Crystal record: Sb2SiO5 (Imm2)

Sb2SiO5 was derived from Bi2CO5 (Imm2) by replacing Bi by Sb, then replacing C by Si.

How was it computed?
Structure relaxed by PBE+D3(BJ) in the program VASP. Also run on that structure: r2SCAN+D3(BJ) (VASP).

Computing times, on virtual CPUs of a shared server
Method | k-points | One run
PBE+D3(BJ) (VASP) | 10×10×10 | 5.1 min on 1 CPU
r2SCAN+D3(BJ) (VASP) | 10×10×10 | 2.4 min on 6 CPUs
One run is the wall time to compute the 8-atom cell from scratch, at fixed geometry with those k-points, plus any analysis of its bands, orbitals and charges, which differs between methods.

A machine-learned potential finds that this structure, once disturbed, distorts and gains at least 310 meV per atom. In PBE+D3(BJ), the valence edge lies off the points of symmetry and was only roughly located, which at times puts the hole mass 10% or more off.

What does the calculation predict?
Property | PBE+D3(BJ) | r2SCAN+D3(BJ)
Band gap (eV) | 0.60 | 0.79
Formation energy (eV/atom) | −1.369 | n/a
Volume per atom (Å³) | 15.17 | n/a
Harmonic-mean electron mass (m_e) | 0.561 | n/a
Harmonic-mean hole mass (m_e) | 2.29 | n/a

In PBE+D3(BJ) the gap is indirect; the valence edge is mainly O p and Sb s; the conduction edge is mainly Sb p.

Where are the atoms?
The crystal is orthorhombic, Imm2 (No. 44), with a = 3.387 Å, b = 4.848 Å, c = 14.782 Å. Its sites are Si 2b (0, 1/2, 0.3398); O 2b (0, 1/2, 0.4457), 4d (0, 0.239, 0.2761), 2a (0, 0, 0.0950), 2a (0, 0, 0.6179); Sb 2b (1/2, 0, 0.1945), 2b (0, 1/2, 0.0371). Si has 3 O at 1.57 to 1.58 Å.